Ho7Cr4Sn13 (Pm)

The starting structure is that of Dy7Co4InGe12 (P4/m), with Dy replaced by Ho, Co replaced by Cr, In replaced by Sn, and Ge replaced by Sn.

Method
VASP relaxed the atoms and the lattice in PBE, with PBE PAW potentials (Cr_pv, Sn_d, Ho_3), a 520 eV cutoff, Gaussian smearing of 0.1 eV and 2×2×6 k-points along the computed cell's own vectors. The spins are collinear and spin–orbit coupling is left out, so no moment has an orbital part. An atom's moment is the part within a sphere round it, so the atoms' moments needn't add up to the cell's. In a test, such moments on V to Ni lay typically 0.2 to 0.4 μB from measured ordered moments. In a test, a search of spin orders like the one below ended with antiparallel spins for three in four known antiferromagnets, and with parallel ones for seven in eight ferromagnets.

Computing times, on virtual CPUs of a shared Intel Xeon server
Method | k-points | Work | Runs | Total CPU time
PBE (VASP) | 2×2×6 | 1 cell of 24 atoms, relaxed | 9 | 18 h
A total includes any relaxation, mostly from another method's geometry, and further runs for band edges, spin states, other properties or references, whose cells and meshes can differ.

The 4f electrons of Ho are frozen in the core, as in Ho³⁺, so no computed moment includes theirs. By Hund's rules the free ion has 10 μB, from spin and orbit together, and a crystal's field can lower that. The PBE formation energy is against the pure elements, each relaxed by the same method, and has no fitted corrections. In a test on known compounds, such values lay typically 0.05 eV per atom from measured enthalpies, and over 0.18 in one case of ten. It doesn't show whether the crystal is stable against other compounds.

Results
Net spin moment of the 24-atom cell, without the 4f electrons of Ho: PBE gives 5.17 μB
Formation energy: PBE gives −0.297 eV/atom
Volume: PBE gives 24.68 Å³ per atom

In PBE the state given has antiparallel spins that don't cancel, and no gap or one of under 0.1 eV. Its spins started with sizes of 3 μB on Cr. The crystal was first relaxed from a start with parallel spins, and two other patterns of signs were then tried at that geometry. The lower lay 1 meV per atom of Cr below the first state, so it was relaxed in its turn and is the one given. The first had parallel spins, with a net moment of 10.52 μB for this cell. So small a difference leaves the true order open. The relaxation kept the symmetry of the atoms and their starting spins. Any distortions of under 0.02 Å were then averaged out. The crystal started in the space group P4/m and ended in Pm. That change may belong to this one state at 0 K, and need not be seen in a sample.

Structure
The crystal is monoclinic, Pm (No. 6), with a = 11.508 Å, b = 4.450 Å, c = 11.566 Å, β = 90.1°. These and the sites are of the conventional cell, and the computed one has 24 atoms.

Element | Site | Position | Spin moment in PBE, without the 4f electrons of Ho (μB)
Cr | 1a | 0.8743, 0, 0.2870 | 2.64
Cr | 1a | 0.1224, 0, 0.7095 | 2.72
Cr | 1a | 0.2858, 0, 0.1204 | 2.60
Cr | 1a | 0.7151, 0, 0.8775 | −2.75
Sn | 1a | 0.7114, 0, 0.1120 | 0.00
Sn | 1a | 0.5112, 0, 0.7789 | 0.03
Sn | 1a | 0.2865, 0, 0.8864 | −0.06
Sn | 1b | 0.8196, 1/2, 0.9265 | 0.08
Sn | 1b | 0.9253, 1/2, 0.1851 | −0.07
Sn | 1b | 0.0780, 1/2, 0.8157 | −0.06
Sn | 1a | 0.4872, 0, 0.2242 | −0.04
Sn | 1b | 0.1835, 1/2, 0.0767 | −0.07
Sn | 1a | 0.7759, 0, 0.4894 | −0.04
Sn | 1a | 0.8881, 0, 0.7126 | 0.01
Sn | 1a | 0.1111, 0, 0.2874 | −0.05
Sn | 1a | 0.2267, 0, 0.5097 | −0.04
Sn | 1a | 0.5003, 0, 0.4998 | 0.00
Ho | 1b | 0.6745, 1/2, 0.6706 | 0.03
Ho | 1b | 0.3316, 1/2, 0.6727 | 0.00
Ho | 1b | 0.0001, 1/2, 0.4998 | −0.02
Ho | 1b | 0.3249, 1/2, 0.3287 | −0.01
Ho | 1b | 0.6696, 1/2, 0.3252 | −0.01
Ho | 1b | 0.4949, 1/2, 0.0036 | −0.03
Ho | 1a | 0.0019, 0, 0.0009 | −0.09